Monoclinic Ti2Cr6C4AsP3 from first principles

Ti2Cr6C4AsP3 was built from TiV3C2P2 (P3m1) by replacing 25% of the P by As in an ordered pattern, then replacing V by Cr.

Structure relaxed by r2SCAN in a DFT program. Also run on that structure: the hybrid HSE06.

Computing times, on virtual CPUs of a shared AMD EPYC server
Method | k-points | One run
r2SCAN | 10×6×10 | 4.2 min on 16 CPUs
HSE06 | 10×6×10 | 5.6 min on 16 CPUs
HSE12s | 10×6×10 | 10 min on 16 CPUs
PBEsol+DMFT (w2dynamics) | 12×6×12 | not given
One run is the wall time to compute the 16-atom cell from scratch, at fixed geometry with those k-points, plus any analysis of its bands, orbitals and charges, which differs between methods. DMFT's k-points and times are for primitive cells, which can have fewer atoms, and one run covers its bands and all the iterations of its loop.

r2SCAN tends to overstate a metal's moments. HSE06 tends to make a metal's bands too wide and its moments too large, so a GGA is often nearer to measurement. The density of states is a broadened average over interpolated bands, and can be 20% or more from the value at the Fermi level itself. Bulk Ti2Cr6C4AsP3 was computed with parallel spins. At its relaxed geometry under PBEsol, one antiparallel start ends within 15 meV per magnetic atom, so the true order is left open. That test may not hold for r2SCAN, which finds much larger moments.

data_Ti2Cr6C4AsP3
_symmetry_space_group_name_H-M 'Cm'
_symmetry_Int_Tables_number 8
_cell_length_a 22.616
_cell_length_b 3.146
_cell_length_c 5.391
_cell_angle_alpha 90
_cell_angle_beta 103.71
_cell_angle_gamma 90
loop_
_atom_site_label
_atom_site_fract_x
_atom_site_fract_y
_atom_site_fract_z
C1 0.7032 0 0.0341
C2 0.2014 0 0.5413
C3 0.9473 0 0.2807
C4 0.4486 0 0.7817
As1 0.3239 0 0.3279
P1 0.8238 0 0.8227
P2 0.0814 0 0.7434
P3 0.5816 0 0.2452
Ti1 0.0023 0 0.0052
Ti2 0.5013 0 0.4983
Cr1 0.1524 0 0.1471
Cr2 0.6518 0 0.6574
Cr3 0.2467 0 0.9069
Cr4 0.7449 0 0.4179
Cr5 0.4022 0 0.0622
Cr6 0.9043 0 0.5782

At 0 K, the machine-learned potential SevenNet-0 finds no imaginary vibration in a supercell of 64 atoms.

Property | Method and value
Spin moment per atom (μB) | HSE06 gives 0.93
Density of states within 0.4 eV of E_F (states/eV per atom) | HSE06 gives 0.30

PBEsol in a DFT program disagrees on the density of states within 0.4 eV of E_F, giving 0.78 states/eV per atom. Dynamical mean-field theory (PBEsol+DMFT in w2dynamics; U = 4.5 eV and J = 0.7 eV on Cr d; U = 3.7 eV and J = 0.57 eV on Ti d; a static U of 2 eV on As p and 2 eV on P p) describes the paramagnet at 600 K. Such results depend on U and J, and some true Mott insulators stay metals. The paramagnet is a metal whose quasiparticles are damped, so its mass enhancement is rough. It has a mass enhancement of 2.0 and unscreened d moments of up to 1.0 μB.